Relaxed structures: Rb2CaCdF6

In Rb2CaCdF6, one Cd atom in 4 was replaced by Al, In or Hg. All runs used one cell of 40 atoms, in which the atoms and the lattice relaxed.

Rb2CaCdF6 (Fm-3m), relaxed in r2SCAN+D3(BJ)-ATM:
{"group": "Fm-3m", "cell": {"a": 8.837}, "sites": [["Ca", "4a", 0, 0, 0], ["Cd", "4b", 0, 0, 0.5], ["F", "24e", 0, 0, 0.2502], ["Rb", "8c", 0.25, 0.25, 0.25]]}

Al substituting for Cd in Rb2CaCdF6 (Fm-3m), 1 in 4, relaxed in r2SCAN:
{"group": "Pm-3m", "cell": {"a": 8.834}, "sites": [["Al", "1b", 0.5, 0.5, 0.5], ["Ca", "1a", 0, 0, 0], ["Ca", "3c", 0, 0.5, 0.5], ["Cd", "3d", 0, 0, 0.5], ["F", "6e", 0, 0, 0.2491], ["F", "6f", 0.2897, 0.5, 0.5], ["F", "12h", 0, 0.2547, 0.5], ["Rb", "8g", 0.2458, 0.2458, 0.2458]]}

Al substituting for Cd in Rb2CaCdF6 (Fm-3m), 1 in 4, relaxed in PBEsol:
{"group": "Pm-3m", "cell": {"a": 8.818}, "sites": [["Al", "1b", 0.5, 0.5, 0.5], ["Ca", "1a", 0, 0, 0], ["Ca", "3c", 0, 0.5, 0.5], ["Cd", "3d", 0, 0, 0.5], ["F", "6e", 0, 0, 0.2487], ["F", "6f", 0.2887, 0.5, 0.5], ["F", "12h", 0, 0.2551, 0.5], ["Rb", "8g", 0.2454, 0.2454, 0.2454]]}

Al substituting for Cd in Rb2CaCdF6 (Fm-3m), 1 in 4, relaxed in r2SCAN+D3(BJ)-ATM:
{"group": "Pm-3m", "cell": {"a": 8.806}, "sites": [["Al", "1b", 0.5, 0.5, 0.5], ["Ca", "1a", 0, 0, 0], ["Ca", "3c", 0, 0.5, 0.5], ["Cd", "3d", 0, 0, 0.5], ["F", "6e", 0, 0, 0.249], ["F", "6f", 0.2892, 0.5, 0.5], ["F", "12h", 0, 0.2546, 0.5], ["Rb", "8g", 0.2458, 0.2458, 0.2458]]}

In substituting for Cd in Rb2CaCdF6 (Fm-3m), 1 in 4, spin-polarized, relaxed in r2SCAN:
{"group": "Pm-3m", "cell": {"a": 8.898}, "sites": [["Ca", "1a", 0, 0, 0], ["Ca", "3c", 0, 0.5, 0.5], ["Cd", "3d", 0, 0, 0.5], ["F", "6e", 0, 0, 0.25], ["F", "6f", 0.2471, 0.5, 0.5], ["F", "12h", 0, 0.2493, 0.5], ["In", "1b", 0.5, 0.5, 0.5], ["Rb", "8g", 0.248, 0.248, 0.248]]}

In substituting for Cd in Rb2CaCdF6 (Fm-3m), 1 in 4, spin-polarized, relaxed in PBEsol:
{"group": "Pm-3m", "cell": {"a": 8.878}, "sites": [["Ca", "1a", 0, 0, 0], ["Ca", "3c", 0, 0.5, 0.5], ["Cd", "3d", 0, 0, 0.5], ["F", "6e", 0, 0, 0.2496], ["F", "6f", 0.2475, 0.5, 0.5], ["F", "12h", 0, 0.2497, 0.5], ["In", "1b", 0.5, 0.5, 0.5], ["Rb", "8g", 0.2477, 0.2477, 0.2477]]}

In substituting for Cd in Rb2CaCdF6 (Fm-3m), 1 in 4, spin-polarized, relaxed in r2SCAN+D3(BJ)-ATM:
{"group": "Pm-3m", "cell": {"a": 8.871}, "sites": [["Ca", "1a", 0, 0, 0], ["Ca", "3c", 0, 0.5, 0.5], ["Cd", "3d", 0, 0, 0.5], ["F", "6e", 0, 0, 0.2499], ["F", "6f", 0.2471, 0.5, 0.5], ["F", "12h", 0, 0.2494, 0.5], ["In", "1b", 0.5, 0.5, 0.5], ["Rb", "8g", 0.2481, 0.2481, 0.2481]]}

Hg substituting for Cd in Rb2CaCdF6 (Fm-3m), 1 in 4, relaxed in r2SCAN:
{"group": "Pm-3m", "cell": {"a": 8.896}, "sites": [["Ca", "1a", 0, 0, 0], ["Ca", "3c", 0, 0.5, 0.5], ["Cd", "3d", 0, 0, 0.5], ["F", "6e", 0, 0, 0.2502], ["F", "6f", 0.2456, 0.5, 0.5], ["F", "12h", 0, 0.2494, 0.5], ["Hg", "1b", 0.5, 0.5, 0.5], ["Rb", "8g", 0.2494, 0.2494, 0.2494]]}

Hg substituting for Cd in Rb2CaCdF6 (Fm-3m), 1 in 4, relaxed in PBEsol:
{"group": "Pm-3m", "cell": {"a": 8.877}, "sites": [["Ca", "1a", 0, 0, 0], ["Ca", "3c", 0, 0.5, 0.5], ["Cd", "3d", 0, 0, 0.5], ["F", "6e", 0, 0, 0.2498], ["F", "6f", 0.2453, 0.5, 0.5], ["F", "12h", 0, 0.2497, 0.5], ["Hg", "1b", 0.5, 0.5, 0.5], ["Rb", "8g", 0.2493, 0.2493, 0.2493]]}

Hg substituting for Cd in Rb2CaCdF6 (Fm-3m), 1 in 4, relaxed in r2SCAN+D3(BJ)-ATM:
{"group": "Pm-3m", "cell": {"a": 8.869}, "sites": [["Ca", "1a", 0, 0, 0], ["Ca", "3c", 0, 0.5, 0.5], ["Cd", "3d", 0, 0, 0.5], ["F", "6e", 0, 0, 0.2501], ["F", "6f", 0.2455, 0.5, 0.5], ["F", "12h", 0, 0.2495, 0.5], ["Hg", "1b", 0.5, 0.5, 0.5], ["Rb", "8g", 0.2494, 0.2494, 0.2494]]}
